Relaxed structures: TiTaC2

One point defect at a time was put into TiTaC2: Ti vacancy; N interstitial; O interstitial. The perfect cell has 28 atoms. Its lattice was held, and the atoms relaxed.

A neutral Ti vacancy in TiTaC2 (R-3m), 28-atom cell, relaxed in PBEsol (Quantum ESPRESSO):
{"group": "R-3", "cell": {"a": 8.187, "c": 15.107}, "sites": [["C", "6c", 0, 0, 0.25], ["C", "18f", 0.0459, 0.2377, 0.4146], ["C", "18f", 0.0494, 0.2454, 0.9161], ["Ta", "3b", 0, 0, 0.5], ["Ta", "18f", 0.05, 0.2343, 0.1624], ["Ti", "18f", 0.0476, 0.2406, 0.6669]]}

A neutral N interstitial in TiTaC2 (R-3m), 28-atom cell, relaxed in PBEsol (Quantum ESPRESSO):
{"group": "R3", "cell": {"a": 8.187, "c": 15.107}, "sites": [["C", "3a", 0, 0, 0.4602], ["C", "3a", 0, 0, 0.9663], ["C", "9b", 0.048, 0.2363, 0.6309], ["C", "9b", 0.051, 0.259, 0.1297], ["C", "9b", 0.1451, 0.7117, 0.9616], ["C", "9b", 0.1469, 0.7171, 0.4622], ["N", "3a", 0, 0, 0.0564], ["Ta", "3a", 0, 0, 0.2033], ["Ta", "9b", 0.0474, 0.2414, 0.878], ["Ta", "9b", 0.1448, 0.7159, 0.2125], ["Ti", "3a", 0, 0, 0.7132], ["Ti", "9b", 0.0455, 0.2353, 0.3787], ["Ti", "9b", 0.1248, 0.718, 0.7132]]}

A neutral O interstitial in TiTaC2 (R-3m), 28-atom cell, relaxed in PBEsol (Quantum ESPRESSO):
29
Lattice="3.0945 3.5732 5.0358 -1.5473 4.4666 -5.0358 -4.6418 0.8933 5.0358" pbc="T T T"
C -1.53 4.435 -1.198
O -0.83 1.248 -0.733
Ti -3.086 5.336 0.031
Ti 0.006 5.309 0.011
Ti -1.621 2.803 0.1
C 0.015 3.529 1.242
C -4.622 6.222 1.234
C -1.533 0.796 1.345
C -3.082 3.555 1.274
C -1.527 6.214 1.267
C 1.578 6.171 1.273
Ta -3.015 1.729 2.504
Ta 0.018 1.718 2.528
Ta 1.527 4.384 2.452
Ta -4.579 4.48 2.528
Ta -1.529 4.44 2.559
Ta -3.079 7.124 2.558
Ta 0.026 7.074 2.572
C -4.429 2.741 3.734
C -1.505 2.637 3.824
C 1.557 2.568 3.818
C -3.066 5.327 3.826
C -0.031 5.324 3.816
C -1.515 7.991 3.833
Ti -1.531 6.186 5.05
Ti 0.002 3.493 5.072
Ti -2.985 3.556 5.06
Ti -2.995 8.717 5.15
C -1.511 4.426 6.291
